Relaxed structures: CuInO2

In CuInO2, one In atom in 7 was replaced by Ni or W. All runs used one cell of 28 atoms, in which the atoms and the lattice relaxed.

Ni substituting for In in CuInO2 (R-3m), 1 in 7, spin-polarized, relaxed in r2SCAN (VASP):
{"group": "R-3", "cell": {"a": 8.627, "c": 17.38}, "sites": [["Cu", "3a", 0, 0, 0], ["Cu", "18f", 0.0466, 0.2307, 0.6656], ["In", "18f", 0.0525, 0.244, 0.1663], ["Ni", "3b", 0, 0, 0.5], ["O", "6c", 0, 0, 0.105], ["O", "18f", 0.0448, 0.2273, 0.561], ["O", "18f", 0.0508, 0.2381, 0.771]]}

Ni substituting for In in CuInO2 (R-3m), 1 in 7, spin-polarized, relaxed in PBEsol (VASP):
{"group": "R-3", "cell": {"a": 8.605, "c": 17.24}, "sites": [["Cu", "3a", 0, 0, 0], ["Cu", "18f", 0.0423, 0.2177, 0.6652], ["In", "18f", 0.0528, 0.2443, 0.1658], ["Ni", "3b", 0, 0, 0.5], ["O", "6c", 0, 0, 0.1048], ["O", "18f", 0.0421, 0.2175, 0.5599], ["O", "18f", 0.0511, 0.2377, 0.7709]]}

W substituting for In in CuInO2 (R-3m), 1 in 7, spin-polarized, relaxed in r2SCAN (VASP):
{"group": "R-3", "cell": {"a": 8.791, "c": 17.252}, "sites": [["Cu", "3b", 0, 0, 0.5], ["Cu", "18f", 0.0458, 0.8164, 0.1649], ["In", "18f", 0.0466, 0.8095, 0.6669], ["O", "6c", 0, 0, 0.3942], ["O", "18f", 0.0467, 0.8152, 0.0582], ["O", "18f", 0.0481, 0.8103, 0.2714], ["W", "3a", 0, 0, 0]]}

W substituting for In in CuInO2 (R-3m), 1 in 7, spin-polarized, relaxed in PBEsol (VASP) (doubtful):
{"group": "R-3", "cell": {"a": 8.798, "c": 17.255}, "sites": [["Cu", "3a", 0, 0, 0], ["Cu", "18f", 0.0389, 0.2162, 0.6657], ["In", "18f", 0.0464, 0.2371, 0.166], ["O", "6c", 0, 0, 0.1048], ["O", "18f", 0.0431, 0.2198, 0.559], ["O", "18f", 0.0459, 0.2368, 0.7717], ["W", "3b", 0, 0, 0.5]]}
